Relaxed structures: HfNb2VN4

In HfNb2VN4, every V atom was replaced by Ru or Ta. Each began in the structure of HfNb2VN4, and the atoms and the lattice relaxed within its symmetry.

HfNb2VN4 (P3m1), relaxed in LDA (VASP):
{"group": "P3m1", "cell": {"a": 2.944, "c": 10.77}, "sites": [["Hf", "1b", "1/3", "2/3", 0.3826], ["N", "1c", "2/3", "1/3", 0.2515], ["N", "1c", "2/3", "1/3", 0.5119], ["N", "1c", "2/3", "1/3", 0.7399], ["N", "1c", "2/3", "1/3", 0.9969], ["Nb", "1a", 0, 0, 0.126], ["Nb", "1b", "1/3", "2/3", 0.8675], ["V", "1a", 0, 0, 0.6238]]}

HfNb2VN4 (P3m1), relaxed in MS0 (VASP):
{"group": "P3m1", "cell": {"a": 2.957, "c": 10.882}, "sites": [["Hf", "1b", "1/3", "2/3", 0.3813], ["N", "1c", "2/3", "1/3", 0.2495], ["N", "1c", "2/3", "1/3", 0.5108], ["N", "1c", "2/3", "1/3", 0.7424], ["N", "1c", "2/3", "1/3", 0.9973], ["Nb", "1a", 0, 0, 0.1255], ["Nb", "1b", "1/3", "2/3", 0.8688], ["V", "1a", 0, 0, 0.6244]]}

HfNb2VN4 (P3m1), relaxed in r2SCAN+SOC (our DFT code):
{"group": "P3m1", "cell": {"a": 2.964, "c": 10.904}, "sites": [["Hf", "1b", "1/3", "2/3", 0.3818], ["N", "1c", "2/3", "1/3", 0.2495], ["N", "1c", "2/3", "1/3", 0.5119], ["N", "1c", "2/3", "1/3", 0.7418], ["N", "1c", "2/3", "1/3", 0.9971], ["Nb", "1a", 0, 0, 0.1253], ["Nb", "1b", "1/3", "2/3", 0.8683], ["V", "1a", 0, 0, 0.6243]]}

HfNb2VN4 (P3m1), relaxed in HSE06 (our DFT code):
{"group": "P3m1", "cell": {"a": 2.948, "c": 10.843}, "sites": [["Hf", "1b", "1/3", "2/3", 0.3815], ["N", "1c", "2/3", "1/3", 0.2486], ["N", "1c", "2/3", "1/3", 0.5129], ["N", "1c", "2/3", "1/3", 0.7419], ["N", "1c", "2/3", "1/3", 0.9969], ["Nb", "1a", 0, 0, 0.1249], ["Nb", "1b", "1/3", "2/3", 0.8686], ["V", "1a", 0, 0, 0.6247]]}

HfNb2VN4 (P3m1), relaxed in HSE12+SOC (our DFT code):
{"group": "P3m1", "cell": {"a": 2.942, "c": 10.836}, "sites": [["Hf", "1b", "1/3", "2/3", 0.3815], ["N", "1c", "2/3", "1/3", 0.2487], ["N", "1c", "2/3", "1/3", 0.513], ["N", "1c", "2/3", "1/3", 0.7417], ["N", "1c", "2/3", "1/3", 0.9969], ["Nb", "1a", 0, 0, 0.125], ["Nb", "1b", "1/3", "2/3", 0.8686], ["V", "1a", 0, 0, 0.6246]]}

HfNb2RuN4 (P3m1), unstable to distortion according to a learned potential, relaxed in PBEsol (our DFT code):
{"group": "P3m1", "cell": {"a": 3.033, "c": 10.817}, "sites": [["Hf", "1b", "1/3", "2/3", 0.3785], ["N", "1c", "2/3", "1/3", 0.0024], ["N", "1c", "2/3", "1/3", 0.2474], ["N", "1c", "2/3", "1/3", 0.5103], ["N", "1c", "2/3", "1/3", 0.7659], ["Nb", "1a", 0, 0, 0.1257], ["Nb", "1b", "1/3", "2/3", 0.8716], ["Ru", "1a", 0, 0, 0.5982]]}

HfNb2RuN4 (P3m1), unstable to distortion according to a learned potential, relaxed in LDA (VASP):
{"group": "P3m1", "cell": {"a": 3.025, "c": 10.759}, "sites": [["Hf", "1b", "1/3", "2/3", 0.3797], ["N", "1c", "2/3", "1/3", 0.0017], ["N", "1c", "2/3", "1/3", 0.2503], ["N", "1c", "2/3", "1/3", 0.5099], ["N", "1c", "2/3", "1/3", 0.7619], ["Nb", "1a", 0, 0, 0.1268], ["Nb", "1b", "1/3", "2/3", 0.8705], ["Ru", "1a", 0, 0, 0.5992]]}

HfNb2RuN4 (P3m1), unstable to distortion according to a learned potential, relaxed in MS0 (VASP):
{"group": "P3m1", "cell": {"a": 3.041, "c": 10.894}, "sites": [["Hf", "1b", "1/3", "2/3", 0.3786], ["N", "1c", "2/3", "1/3", 0.0031], ["N", "1c", "2/3", "1/3", 0.2483], ["N", "1c", "2/3", "1/3", 0.5079], ["N", "1c", "2/3", "1/3", 0.7661], ["Nb", "1a", 0, 0, 0.1261], ["Nb", "1b", "1/3", "2/3", 0.8712], ["Ru", "1a", 0, 0, 0.5986]]}

HfNb2RuN4 (P3m1), unstable to distortion according to a learned potential, relaxed in r2SCAN+SOC (our DFT code):
{"group": "P3m1", "cell": {"a": 3.049, "c": 10.942}, "sites": [["Hf", "1b", "1/3", "2/3", 0.3783], ["N", "1c", "2/3", "1/3", 0.0036], ["N", "1c", "2/3", "1/3", 0.2481], ["N", "1c", "2/3", "1/3", 0.5089], ["N", "1c", "2/3", "1/3", 0.7673], ["Nb", "1a", 0, 0, 0.1259], ["Nb", "1b", "1/3", "2/3", 0.8712], ["Ru", "1a", 0, 0, 0.5967]]}

HfNb2RuN4 (P3m1), unstable to distortion according to a learned potential, relaxed in HSE06 (our DFT code):
{"group": "P3m1", "cell": {"a": 3.038, "c": 10.822}, "sites": [["Hf", "1b", "1/3", "2/3", 0.3797], ["N", "1c", "2/3", "1/3", 0.0027], ["N", "1c", "2/3", "1/3", 0.2473], ["N", "1c", "2/3", "1/3", 0.51], ["N", "1c", "2/3", "1/3", 0.7656], ["Nb", "1a", 0, 0, 0.1256], ["Nb", "1b", "1/3", "2/3", 0.8701], ["Ru", "1a", 0, 0, 0.5989]]}

HfNb2RuN4 (P3m1), unstable to distortion according to a learned potential, relaxed in HSE12+SOC (our DFT code):
{"group": "P3m1", "cell": {"a": 3.035, "c": 10.795}, "sites": [["Hf", "1b", "1/3", "2/3", 0.38], ["N", "1c", "2/3", "1/3", 0.0027], ["N", "1c", "2/3", "1/3", 0.2477], ["N", "1c", "2/3", "1/3", 0.5092], ["N", "1c", "2/3", "1/3", 0.7649], ["Nb", "1a", 0, 0, 0.1257], ["Nb", "1b", "1/3", "2/3", 0.8698], ["Ru", "1a", 0, 0, 0.6001]]}

HfNb2TaN4 (P3m1), relaxed in LDA (VASP):
{"group": "P3m1", "cell": {"a": 2.98, "c": 11.006}, "sites": [["Hf", "1b", "1/3", "2/3", 0.3752], ["N", "1c", "2/3", "1/3", 0.2485], ["N", "1c", "2/3", "1/3", 0.504], ["N", "1c", "2/3", "1/3", 0.7477], ["N", "1c", "2/3", "1/3", 0.9997], ["Nb", "1a", 0, 0, 0.126], ["Nb", "1b", "1/3", "2/3", 0.8749], ["Ta", "1a", 0, 0, 0.624]]}

HfNb2TaN4 (P3m1), relaxed in MS0 (VASP):
{"group": "P3m1", "cell": {"a": 2.989, "c": 11.108}, "sites": [["Hf", "1b", "1/3", "2/3", 0.3748], ["N", "1c", "2/3", "1/3", 0.2469], ["N", "1c", "2/3", "1/3", 0.5043], ["N", "1c", "2/3", "1/3", 0.7489], ["N", "1c", "2/3", "1/3", 0.9997], ["Nb", "1a", 0, 0, 0.1255], ["Nb", "1b", "1/3", "2/3", 0.8753], ["Ta", "1a", 0, 0, 0.6245]]}

HfNb2TaN4 (P3m1), relaxed in r2SCAN+SOC (our DFT code):
{"group": "P3m1", "cell": {"a": 2.998, "c": 11.145}, "sites": [["Hf", "1b", "1/3", "2/3", 0.3748], ["N", "1c", "2/3", "1/3", 0.2466], ["N", "1c", "2/3", "1/3", 0.5047], ["N", "1c", "2/3", "1/3", 0.7489], ["N", "1c", "2/3", "1/3", 0.9996], ["Nb", "1a", 0, 0, 0.1253], ["Nb", "1b", "1/3", "2/3", 0.8753], ["Ta", "1a", 0, 0, 0.6247]]}

HfNb2TaN4 (P3m1), relaxed in HSE06 (our DFT code):
{"group": "P3m1", "cell": {"a": 2.987, "c": 11.082}, "sites": [["Hf", "1b", "1/3", "2/3", 0.3746], ["N", "1c", "2/3", "1/3", 0.2455], ["N", "1c", "2/3", "1/3", 0.505], ["N", "1c", "2/3", "1/3", 0.7499], ["N", "1c", "2/3", "1/3", 0.9995], ["Nb", "1a", 0, 0, 0.1249], ["Nb", "1b", "1/3", "2/3", 0.8756], ["Ta", "1a", 0, 0, 0.6251]]}

HfNb2TaN4 (P3m1), relaxed in HSE12+SOC (our DFT code):
{"group": "P3m1", "cell": {"a": 2.981, "c": 11.079}, "sites": [["Hf", "1b", "1/3", "2/3", 0.3746], ["N", "1c", "2/3", "1/3", 0.2455], ["N", "1c", "2/3", "1/3", 0.5049], ["N", "1c", "2/3", "1/3", 0.7499], ["N", "1c", "2/3", "1/3", 0.9995], ["Nb", "1a", 0, 0, 0.125], ["Nb", "1b", "1/3", "2/3", 0.8755], ["Ta", "1a", 0, 0, 0.625]]}

HfNb2TaN4 (P3m1), held on the lattice of HfNb2VN4, relaxed in r2SCAN (our DFT code):
{"group": "P3m1", "cell": {"a": 2.965, "c": 10.905}, "sites": [["Hf", "1b", "1/3", "2/3", 0.3748], ["N", "1c", "2/3", "1/3", 0.2467], ["N", "1c", "2/3", "1/3", 0.5044], ["N", "1c", "2/3", "1/3", 0.7492], ["N", "1c", "2/3", "1/3", 0.9996], ["Nb", "1a", 0, 0, 0.1252], ["Nb", "1b", "1/3", "2/3", 0.8754], ["Ta", "1a", 0, 0, 0.6248]]}

HfNb2TaN4 (P3m1), held on the lattice of HfNb2VN4, relaxed in PBEsol (our DFT code):
{"group": "P3m1", "cell": {"a": 2.951, "c": 10.792}, "sites": [["Hf", "1b", "1/3", "2/3", 0.3746], ["N", "1c", "2/3", "1/3", 0.2461], ["N", "1c", "2/3", "1/3", 0.5045], ["N", "1c", "2/3", "1/3", 0.7498], ["N", "1c", "2/3", "1/3", 0.9995], ["Nb", "1a", 0, 0, 0.1249], ["Nb", "1b", "1/3", "2/3", 0.8755], ["Ta", "1a", 0, 0, 0.6251]]}

HfNb2TaN4 (P3m1), held on the lattice of HfNb2VN4, relaxed in LDA (VASP):
{"group": "P3m1", "cell": {"a": 2.944, "c": 10.769}, "sites": [["Hf", "1b", "1/3", "2/3", 0.3752], ["N", "1c", "2/3", "1/3", 0.2487], ["N", "1c", "2/3", "1/3", 0.5036], ["N", "1c", "2/3", "1/3", 0.7479], ["N", "1c", "2/3", "1/3", 0.9997], ["Nb", "1a", 0, 0, 0.126], ["Nb", "1b", "1/3", "2/3", 0.8749], ["Ta", "1a", 0, 0, 0.624]]}

HfNb2TaN4 (P3m1), held on the lattice of HfNb2VN4, relaxed in MS0 (VASP):
{"group": "P3m1", "cell": {"a": 2.958, "c": 10.879}, "sites": [["Hf", "1b", "1/3", "2/3", 0.3748], ["N", "1c", "2/3", "1/3", 0.2471], ["N", "1c", "2/3", "1/3", 0.5039], ["N", "1c", "2/3", "1/3", 0.7492], ["N", "1c", "2/3", "1/3", 0.9997], ["Nb", "1a", 0, 0, 0.1255], ["Nb", "1b", "1/3", "2/3", 0.8754], ["Ta", "1a", 0, 0, 0.6245]]}

HfNb2TaN4 (P3m1), held on the lattice of HfNb2VN4, relaxed in r2SCAN+SOC (our DFT code):
{"group": "P3m1", "cell": {"a": 2.964, "c": 10.904}, "sites": [["Hf", "1b", "1/3", "2/3", 0.3748], ["N", "1c", "2/3", "1/3", 0.2468], ["N", "1c", "2/3", "1/3", 0.5043], ["N", "1c", "2/3", "1/3", 0.7492], ["N", "1c", "2/3", "1/3", 0.9996], ["Nb", "1a", 0, 0, 0.1253], ["Nb", "1b", "1/3", "2/3", 0.8753], ["Ta", "1a", 0, 0, 0.6247]]}

HfNb2TaN4 (P3m1), held on the lattice of HfNb2VN4, relaxed in HSE06 (our DFT code):
{"group": "P3m1", "cell": {"a": 2.948, "c": 10.843}, "sites": [["Hf", "1b", "1/3", "2/3", 0.3745], ["N", "1c", "2/3", "1/3", 0.2458], ["N", "1c", "2/3", "1/3", 0.5044], ["N", "1c", "2/3", "1/3", 0.75], ["N", "1c", "2/3", "1/3", 0.9996], ["Nb", "1a", 0, 0, 0.1249], ["Nb", "1b", "1/3", "2/3", 0.8756], ["Ta", "1a", 0, 0, 0.6251]]}

HfNb2TaN4 (P3m1), held on the lattice of HfNb2VN4, relaxed in HSE12+SOC (our DFT code):
{"group": "P3m1", "cell": {"a": 2.942, "c": 10.836}, "sites": [["Hf", "1b", "1/3", "2/3", 0.3746], ["N", "1c", "2/3", "1/3", 0.2459], ["N", "1c", "2/3", "1/3", 0.5044], ["N", "1c", "2/3", "1/3", 0.75], ["N", "1c", "2/3", "1/3", 0.9996], ["Nb", "1a", 0, 0, 0.125], ["Nb", "1b", "1/3", "2/3", 0.8756], ["Ta", "1a", 0, 0, 0.625]]}
